Relaxed structures: W4S5Se3

Biaxial strain was applied to W4S5Se3 in the (0001) plane. Positive strain is tensile. The atoms and the rest of the lattice relaxed, so that the only stress is the imposed one.

W4S5Se3 (P3m1), relaxed in PBE+D3(BJ) (GPAW):
{"group": "P3m1", "cell": {"a": 3.197, "c": 24.741}, "sites": [["S", "1a", 0, 0, 0.8082], ["S", "1b", "1/3", "2/3", 0.0605], ["S", "1b", "1/3", "2/3", 0.1867], ["S", "1b", "1/3", "2/3", 0.5646], ["S", "1b", "1/3", "2/3", 0.6907], ["Se", "1a", 0, 0, 0.3062], ["Se", "1a", 0, 0, 0.4449], ["Se", "1a", 0, 0, 0.9405], ["W", "1a", 0, 0, 0.1236], ["W", "1a", 0, 0, 0.6276], ["W", "1b", "1/3", "2/3", 0.3755], ["W", "1b", "1/3", "2/3", 0.8708]]}

W4S5Se3 (P3m1), -0.5% biaxial strain in the (0001) plane, relaxed in PBE+D3(BJ) (GPAW):
{"group": "P3m1", "cell": {"a": 3.181, "c": 24.786}, "sites": [["S", "1a", 0, 0, 0.8081], ["S", "1b", "1/3", "2/3", 0.0604], ["S", "1b", "1/3", "2/3", 0.1868], ["S", "1b", "1/3", "2/3", 0.5645], ["S", "1b", "1/3", "2/3", 0.6909], ["Se", "1a", 0, 0, 0.3061], ["Se", "1a", 0, 0, 0.4451], ["Se", "1a", 0, 0, 0.9407], ["W", "1a", 0, 0, 0.1236], ["W", "1a", 0, 0, 0.6277], ["W", "1b", "1/3", "2/3", 0.3755], ["W", "1b", "1/3", "2/3", 0.8708]]}

W4S5Se3 (P3m1), -1% biaxial strain in the (0001) plane, relaxed in PBE+D3(BJ) (GPAW):
{"group": "P3m1", "cell": {"a": 3.165, "c": 24.83}, "sites": [["S", "1a", 0, 0, 0.808], ["S", "1b", "1/3", "2/3", 0.0603], ["S", "1b", "1/3", "2/3", 0.1869], ["S", "1b", "1/3", "2/3", 0.5644], ["S", "1b", "1/3", "2/3", 0.691], ["Se", "1a", 0, 0, 0.3059], ["Se", "1a", 0, 0, 0.4452], ["Se", "1a", 0, 0, 0.9408], ["W", "1a", 0, 0, 0.1236], ["W", "1a", 0, 0, 0.6277], ["W", "1b", "1/3", "2/3", 0.3755], ["W", "1b", "1/3", "2/3", 0.8708]]}

W4S5Se3 (P3m1), -1.5% biaxial strain in the (0001) plane, relaxed in PBE+D3(BJ) (GPAW):
{"group": "P3m1", "cell": {"a": 3.149, "c": 24.87}, "sites": [["S", "1a", 0, 0, 0.8078], ["S", "1b", "1/3", "2/3", 0.0602], ["S", "1b", "1/3", "2/3", 0.187], ["S", "1b", "1/3", "2/3", 0.5642], ["S", "1b", "1/3", "2/3", 0.6911], ["Se", "1a", 0, 0, 0.3058], ["Se", "1a", 0, 0, 0.4453], ["Se", "1a", 0, 0, 0.941], ["W", "1a", 0, 0, 0.1236], ["W", "1a", 0, 0, 0.6277], ["W", "1b", "1/3", "2/3", 0.3755], ["W", "1b", "1/3", "2/3", 0.8708]]}

W4S5Se3 (P3m1), -1.5% biaxial strain in the (0001) plane, other dimensions held, relaxed in PBE+D3(BJ) (GPAW):
{"group": "P3m1", "cell": {"a": 3.149, "c": 24.736}, "sites": [["S", "1a", 0, 0, 0.8075], ["S", "1b", "1/3", "2/3", 0.0598], ["S", "1b", "1/3", "2/3", 0.1873], ["S", "1b", "1/3", "2/3", 0.564], ["S", "1b", "1/3", "2/3", 0.6915], ["Se", "1a", 0, 0, 0.3055], ["Se", "1a", 0, 0, 0.4457], ["Se", "1a", 0, 0, 0.9413], ["W", "1a", 0, 0, 0.1235], ["W", "1a", 0, 0, 0.6277], ["W", "1b", "1/3", "2/3", 0.3756], ["W", "1b", "1/3", "2/3", 0.8708]]}
